Relaxed structures: CuAg3Si2Se6

Hydrostatic pressure was applied to CuAg3Si2Se6. The atoms and the lattice relaxed at each pressure.

CuAg3Si2Se6 (P1), relaxed in PBEsol (VASP):
12
Lattice="3.5574 5.9691 -0.1423 3.5201 -5.9518 -0.1042 2.4573 0.0337 -6.6396" pbc="T T T"
Se 5.957 -0.863 -4.572
Se 5.58 2.888 -4.261
Se 2.29 0.807 -4.224
Ag 4.583 -2.911 -3.712
Si 4.762 4.913 -3.667
Cu 4.556 0.813 -3.546
Se 4.496 0.924 -1.186
Se 4.545 -2.84 -1.09
Se 1.244 -0.96 -1.106
Si 3.55 -0.963 -0.392
Ag 3.347 -4.936 -0.23
Ag 3.483 3.075 -0.148

CuAg3Si2Se6 (P1), at 2 GPa, relaxed in PBEsol (VASP):
12
Lattice="3.5749 6.0179 -0.2313 3.3871 -5.9096 -0.1635 2.5637 0.0826 -6.4461" pbc="T T T"
Ag 6.255 3.393 -6.358
Se 5.887 -0.909 -4.483
Se 2.295 0.583 -4.354
Se 5.573 2.799 -3.985
Ag 4.601 -3.089 -3.857
Si 4.804 4.876 -3.614
Cu 4.463 0.715 -3.507
Se 4.67 -2.584 -1.195
Se 4.29 1.121 -1.194
Se 1.197 -0.813 -1.019
Ag 3.207 -4.53 -0.602
Si 3.511 -0.84 -0.437

CuAg3Si2Se6 (P1), at 4 GPa, relaxed in PBEsol (VASP):
12
Lattice="3.6013 6.0183 -0.2801 3.2656 -5.8225 -0.1809 2.5964 0.1295 -6.3415" pbc="T T T"
Ag 6.231 3.654 -6.212
Se 5.843 -0.896 -4.417
Se 2.363 0.416 -4.392
Ag 4.632 -3.141 -3.985
Se 5.633 2.734 -3.9
Si 4.861 4.813 -3.578
Cu 4.445 0.723 -3.403
Se 4.608 -2.432 -1.287
Se 4.149 1.264 -1.144
Se 1.153 -0.693 -1.01
Ag 3.033 -4.269 -0.667
Si 3.449 -0.737 -0.444

CuAg3Si2Se6 (P1), at 6 GPa, relaxed in PBEsol (VASP):
12
Lattice="3.5985 5.9657 -0.3203 3.224 -5.7469 -0.2062 2.6445 0.1456 -6.2846" pbc="T T T"
Ag 6.178 3.792 -6.179
Se 5.861 -0.913 -4.407
Se 2.456 0.348 -4.357
Ag 4.619 -3.15 -4.108
Se 5.653 2.643 -3.927
Si 4.91 4.725 -3.586
Cu 4.502 0.662 -3.296
Se 4.552 -2.346 -1.391
Se 4.102 1.339 -1.102
Se 1.152 -0.629 -1.031
Ag 2.989 -4.143 -0.657
Si 3.426 -0.682 -0.464
